Computed properties of Cr2Ir3Co3 (P-6m2)

The starting structure is a calculated one from the Open Quantum Materials Database.

How was it computed?
Our DFT code relaxed the cell in r2SCAN, with our DFT code's soft PAW datasets, plane waves to 500 eV, Gaussian smearing of 0.1 eV. That geometry also served for PBEsol+SOC (VASP). A copy was also relaxed with the hybrid HISS (our DFT code).

Computing times, on virtual CPUs of a shared AMD EPYC server
Method | k-points | One run
r2SCAN (our DFT code) | 8×8×10 | 3.5 min on 1 CPU
PBEsol+SOC (VASP) | 8×8×10 | not given
r2SCAN+rVV10 (our DFT code) | 8×8×10 | 2.4 min on 1 CPU
HSE06 (our DFT code) | 7×7×8 | 70 s on 16 CPUs
HISS (our DFT code) | 7×7×8 | 73 s on 16 CPUs
PBEsol+DMFT (w2dynamics) | 12×12×12 | not given
One run is the wall time to compute the 8-atom cell from scratch, at fixed geometry with those k-points, plus any analysis of its bands, orbitals and charges, which differs between methods. DMFT's k-points and times are for primitive cells, which can have fewer atoms, and one run covers its bands and all the iterations of its loop.

r2SCAN tends to overstate a metal's moments. HISS tends to make a metal's bands too wide and its moments too large, so a GGA is often nearer to measurement. HISS is a doubly range-separated hybrid on PBE, with exact exchange only at middle range. The density of states is a broadened average over interpolated bands, and can be 20% or more from the value at the Fermi level itself. Bulk Cr2Ir3Co3 was computed with parallel spins. At its relaxed geometry under PBEsol, one antiparallel start ends within 15 meV per magnetic atom, so the true order is left open. That test may not hold for r2SCAN, which finds much larger moments.

Where are the atoms?
The crystal is hexagonal (P-6m2). Its primitive cell in JSON:
{"lattice_angstrom": [[5.3268, 0.0, 0.0], [-2.6634, 4.6132, 0.0], [0.0, 0.0, 4.1663]], "species": ["Cr", "Cr", "Co", "Co", "Co", "Ir", "Ir", "Ir"], "fractional": [[0.0, 0.0, 0.0], [0.3333, 0.6667, 0.5], [0.5007, 0.4993, 0.0], [0.9986, 0.4993, 0.0], [0.5007, 0.0014, 0.0], [0.8315, 0.1685, 0.5], [0.337, 0.1685, 0.5], [0.8315, 0.663, 0.5]]}

What does the calculation predict?
Method | Spin moment per atom (μB) | Density of states within 0.4 eV of E_F (states/eV per atom)
r2SCAN | n/a | n/a
HISS | 1.70 | 0.42
PBEsol+SOC | 0.15 | 1.24

Dynamical mean-field theory (PBEsol+DMFT in w2dynamics; U = 7.3 eV and J = 0.88 eV on Co d; U = 4.5 eV and J = 0.7 eV on Cr d) describes the paramagnet at 600 K. Such results depend on U and J. The paramagnet is a Fermi liquid. It has a mass enhancement of 1.7 and unscreened d moments of up to 0.7 μB.

What is known of its stability?
At 0 K, r2SCAN finds no imaginary vibration at the zone centre.